Relaxed structures: MoRu2Al

Films of MoRu2Al with (110) faces were cut to different thicknesses. Each has the bulk's composition, and bare surfaces. The in-plane lattice was held at the bulk's, and all atoms relaxed.

MoRu2Al (P4/mmm), relaxed in r2SCAN:
{"group": "P4/mmm", "cell": {"a": 2.976, "c": 6.278}, "sites": [["Al", "1d", 0.5, 0.5, 0.5], ["Mo", "1c", 0.5, 0.5, 0], ["Ru", "2g", 0, 0, 0.261]]}

MoRu2Al (P4/mmm), relaxed in PBEsol:
{"group": "P4/mmm", "cell": {"a": 2.963, "c": 6.262}, "sites": [["Al", "1d", 0.5, 0.5, 0.5], ["Mo", "1c", 0.5, 0.5, 0], ["Ru", "2g", 0, 0, 0.2608]]}

The (110) surface of MoRu2Al (P4/mmm), 4.2 Å film, relaxed in r2SCAN:
8
Lattice="6.2786 0 0 0 4.2088 0 0 0 15.0948" pbc="T T F"
Al 3.139 0 6.426
Mo 0 0 6.475
Ru 1.505 2.104 6.597
Ru 4.773 2.104 6.597
Ru 1.505 0 8.498
Ru 4.773 0 8.498
Mo 0 2.104 8.619
Al 3.139 2.104 8.669

The (110) surface of MoRu2Al (P4/mmm), 4.2 Å film, relaxed in PBEsol:
8
Lattice="6.2622 0 0 0 4.1896 0 0 0 15.0948" pbc="T T F"
Al 3.131 0 6.405
Mo 0 0 6.488
Ru 1.508 2.095 6.602
Ru 4.754 2.095 6.602
Ru 1.508 0 8.493
Ru 4.754 0 8.493
Mo 0 2.095 8.607
Al 3.131 2.095 8.69

The (110) surface of MoRu2Al (P4/mmm), 6.3 Å film, relaxed in r2SCAN:
12
Lattice="6.2786 0 0 0 4.2088 0 0 0 17.1896" pbc="T T F"
Al 3.139 0 6.295
Ru 1.61 2.104 6.563
Ru 4.668 2.104 6.563
Mo 0 0 6.722
Ru 1.713 0 8.595
Ru 4.565 0 8.595
Mo 0 2.104 8.595
Al 3.139 2.104 8.595
Mo 0 0 10.467
Ru 1.61 2.104 10.626
Ru 4.668 2.104 10.626
Al 3.139 0 10.894

The (110) surface of MoRu2Al (P4/mmm), 6.3 Å film, relaxed in PBEsol:
12
Lattice="6.2622 0 0 0 4.1896 0 0 0 17.1896" pbc="T T F"
Al 3.131 0 6.278
Ru 1.604 2.095 6.575
Ru 4.658 2.095 6.575
Mo 0 0 6.734
Ru 1.71 0 8.595
Ru 4.552 0 8.595
Mo 0 2.095 8.595
Al 3.131 2.095 8.595
Mo 0 0 10.456
Ru 1.604 2.095 10.614
Ru 4.658 2.095 10.614
Al 3.131 0 10.911

The (110) surface of MoRu2Al (P4/mmm), 8.4 Å film, relaxed in r2SCAN:
16
Lattice="6.2786 0 0 0 4.2088 0 0 0 19.2844" pbc="T T F"
Al 3.139 0 6.3
Ru 1.588 2.104 6.555
Ru 4.69 2.104 6.555
Mo 0 0 6.668
Al 3.139 2.104 8.533
Ru 1.683 0 8.581
Ru 4.595 0 8.581
Mo 0 2.104 8.667
Mo 0 0 10.618
Ru 1.683 2.104 10.704
Ru 4.595 2.104 10.704
Al 3.139 0 10.752
Mo 0 2.104 12.617
Ru 1.588 0 12.73
Ru 4.69 0 12.73
Al 3.139 2.104 12.984

The (110) surface of MoRu2Al (P4/mmm), 8.4 Å film, relaxed in PBEsol:
16
Lattice="6.2622 0 0 0 4.1896 0 0 0 19.2844" pbc="T T F"
Al 3.131 0 6.284
Ru 1.58 2.095 6.568
Ru 4.682 2.095 6.568
Mo 0 0 6.695
Al 3.131 2.095 8.535
Ru 1.683 0 8.587
Ru 4.579 0 8.587
Mo 0 2.095 8.679
Mo 0 0 10.606
Al 3.131 0 10.75
Ru 1.683 2.095 10.698
Ru 4.579 2.095 10.698
Mo 0 2.095 12.589
Ru 1.58 0 12.717
Ru 4.682 0 12.717
Al 3.131 2.095 13
